Relaxed structures: TiVCSi

In TiVCSi, every V atom was replaced by Nb, Mo or Ta. Each began in the structure of TiVCSi, and the atoms and the lattice relaxed within its symmetry.

TiVCSi (Pmm2), relaxed in vdW-DF2 (VASP):
{"group": "Pmm2", "cell": {"a": 2.978, "b": 5.661, "c": 6.407}, "sites": [["C", "2g", 0, 0.2465, 0.6364], ["Si", "2h", 0.5, 0.2179, 0.1619], ["Ti", "1b", 0, 0.5, 0.8986], ["Ti", "1d", 0.5, 0.5, 0.5059], ["V", "1a", 0, 0, 0.8733], ["V", "1c", 0.5, 0, 0.5316]]}

TiVCSi (Pmm2), relaxed in HSE06 (our DFT code):
{"group": "Pmm2", "cell": {"a": 2.871, "b": 5.5, "c": 6.299}, "sites": [["C", "2g", 0, 0.2452, 0.6366], ["Si", "2h", 0.5, 0.2197, 0.1642], ["Ti", "1b", 0, 0.5, 0.8964], ["Ti", "1d", 0.5, 0.5, 0.5029], ["V", "1a", 0, 0, 0.8727], ["V", "1c", 0.5, 0, 0.5323]]}

TiNbCSi (Pmm2), relaxed in PBEsol (our DFT code):
{"group": "Pmm2", "cell": {"a": 2.999, "b": 5.716, "c": 6.381}, "sites": [["C", "2g", 0, 0.2459, 0.6351], ["Nb", "1a", 0, 0, 0.905], ["Nb", "1c", 0.5, 0, 0.5023], ["Si", "2h", 0.5, 0.2769, 0.1622], ["Ti", "1b", 0, 0.5, 0.8774], ["Ti", "1d", 0.5, 0.5, 0.5266]]}

TiNbCSi (Pmm2), relaxed in vdW-DF2 (VASP):
{"group": "Pmm2", "cell": {"a": 3.124, "b": 5.87, "c": 6.503}, "sites": [["C", "2g", 0, 0.2464, 0.6351], ["Nb", "1a", 0, 0, 0.907], ["Nb", "1c", 0.5, 0, 0.5048], ["Si", "2h", 0.5, 0.278, 0.1601], ["Ti", "1b", 0, 0.5, 0.8769], ["Ti", "1d", 0.5, 0.5, 0.5268]]}

TiNbCSi (Pmm2), relaxed in HSE06 (our DFT code):
{"group": "Pmm2", "cell": {"a": 3.021, "b": 5.734, "c": 6.379}, "sites": [["C", "2g", 0, 0.2456, 0.6353], ["Nb", "1a", 0, 0, 0.9048], ["Nb", "1c", 0.5, 0, 0.5034], ["Si", "2h", 0.5, 0.2769, 0.1624], ["Ti", "1b", 0, 0.5, 0.8752], ["Ti", "1d", 0.5, 0.5, 0.5272]]}

TiMoCSi (Pmm2), relaxed in PBEsol (our DFT code):
{"group": "Pmm2", "cell": {"a": 2.883, "b": 5.603, "c": 6.448}, "sites": [["C", "2g", 0, 0.2448, 0.635], ["Mo", "1a", 0, 0, 0.884], ["Mo", "1c", 0.5, 0, 0.5143], ["Si", "2h", 0.5, 0.2356, 0.1646], ["Ti", "1b", 0, 0.5, 0.8906], ["Ti", "1d", 0.5, 0.5, 0.5177]]}

TiMoCSi (Pmm2), relaxed in vdW-DF2 (VASP):
{"group": "Pmm2", "cell": {"a": 3.013, "b": 5.753, "c": 6.59}, "sites": [["C", "2g", 0, 0.2457, 0.6334], ["Mo", "1a", 0, 0, 0.8855], ["Mo", "1c", 0.5, 0, 0.5164], ["Si", "2h", 0.5, 0.2323, 0.162], ["Ti", "1b", 0, 0.5, 0.891], ["Ti", "1d", 0.5, 0.5, 0.5223]]}

TiMoCSi (Pmm2), relaxed in HSE06 (our DFT code):
{"group": "Pmm2", "cell": {"a": 2.9, "b": 5.604, "c": 6.469}, "sites": [["C", "2g", 0, 0.2436, 0.6344], ["Mo", "1a", 0, 0, 0.8833], ["Mo", "1c", 0.5, 0, 0.5161], ["Si", "2h", 0.5, 0.2331, 0.164], ["Ti", "1b", 0, 0.5, 0.8868], ["Ti", "1d", 0.5, 0.5, 0.523]]}

TiTaCSi (Pmm2), relaxed in PBEsol (our DFT code):
{"group": "Pmm2", "cell": {"a": 3.008, "b": 5.721, "c": 6.35}, "sites": [["C", "2g", 0, 0.2458, 0.6348], ["Si", "2h", 0.5, 0.2739, 0.1622], ["Ta", "1a", 0, 0, 0.904], ["Ta", "1c", 0.5, 0, 0.5052], ["Ti", "1b", 0, 0.5, 0.8786], ["Ti", "1d", 0.5, 0.5, 0.5242]]}

TiTaCSi (Pmm2), relaxed in vdW-DF2 (VASP):
{"group": "Pmm2", "cell": {"a": 3.128, "b": 5.871, "c": 6.481}, "sites": [["C", "2g", 0, 0.2457, 0.6349], ["Si", "2h", 0.5, 0.2743, 0.1603], ["Ta", "1a", 0, 0, 0.9052], ["Ta", "1c", 0.5, 0, 0.5076], ["Ti", "1b", 0, 0.5, 0.8781], ["Ti", "1d", 0.5, 0.5, 0.5247]]}

TiTaCSi (Pmm2), relaxed in HSE06 (our DFT code):
{"group": "Pmm2", "cell": {"a": 3.029, "b": 5.74, "c": 6.361}, "sites": [["C", "2g", 0, 0.2456, 0.6353], ["Si", "2h", 0.5, 0.275, 0.1623], ["Ta", "1a", 0, 0, 0.9038], ["Ta", "1c", 0.5, 0, 0.5063], ["Ti", "1b", 0, 0.5, 0.8756], ["Ti", "1d", 0.5, 0.5, 0.525]]}

TiTaCSi (Pmm2), held on the lattice of TiVCSi, relaxed in r2SCAN (our DFT code):
{"group": "Pmm2", "cell": {"a": 2.895, "b": 5.542, "c": 6.304}, "sites": [["C", "2g", 0, 0.2459, 0.6351], ["Si", "2h", 0.5, 0.2781, 0.1639], ["Ta", "1a", 0, 0, 0.9071], ["Ta", "1c", 0.5, 0, 0.4986], ["Ti", "1b", 0, 0.5, 0.8791], ["Ti", "1d", 0.5, 0.5, 0.5233]]}

TiTaCSi (Pmm2), held on the lattice of TiVCSi, relaxed in PBEsol (our DFT code):
{"group": "Pmm2", "cell": {"a": 2.857, "b": 5.506, "c": 6.288}, "sites": [["C", "2g", 0, 0.2464, 0.6358], ["Si", "2h", 0.5, 0.2779, 0.1647], ["Ta", "1a", 0, 0, 0.9052], ["Ta", "1c", 0.5, 0, 0.4972], ["Ti", "1b", 0, 0.5, 0.8792], ["Ti", "1d", 0.5, 0.5, 0.5234]]}

TiTaCSi (Pmm2), held on the lattice of TiVCSi, relaxed in vdW-DF2 (VASP):
{"group": "Pmm2", "cell": {"a": 2.978, "b": 5.661, "c": 6.408}, "sites": [["C", "2g", 0, 0.2464, 0.6345], ["Si", "2h", 0.5, 0.2789, 0.163], ["Ta", "1a", 0, 0, 0.9083], ["Ta", "1c", 0.5, 0, 0.4993], ["Ti", "1b", 0, 0.5, 0.8794], ["Ti", "1d", 0.5, 0.5, 0.5241]]}

TiTaCSi (Pmm2), held on the lattice of TiVCSi, relaxed in HSE06 (our DFT code):
{"group": "Pmm2", "cell": {"a": 2.871, "b": 5.5, "c": 6.3}, "sites": [["C", "2g", 0, 0.2454, 0.6356], ["Si", "2h", 0.5, 0.2798, 0.1646], ["Ta", "1a", 0, 0, 0.9067], ["Ta", "1c", 0.5, 0, 0.4964], ["Ti", "1b", 0, 0.5, 0.8771], ["Ti", "1d", 0.5, 0.5, 0.5256]]}
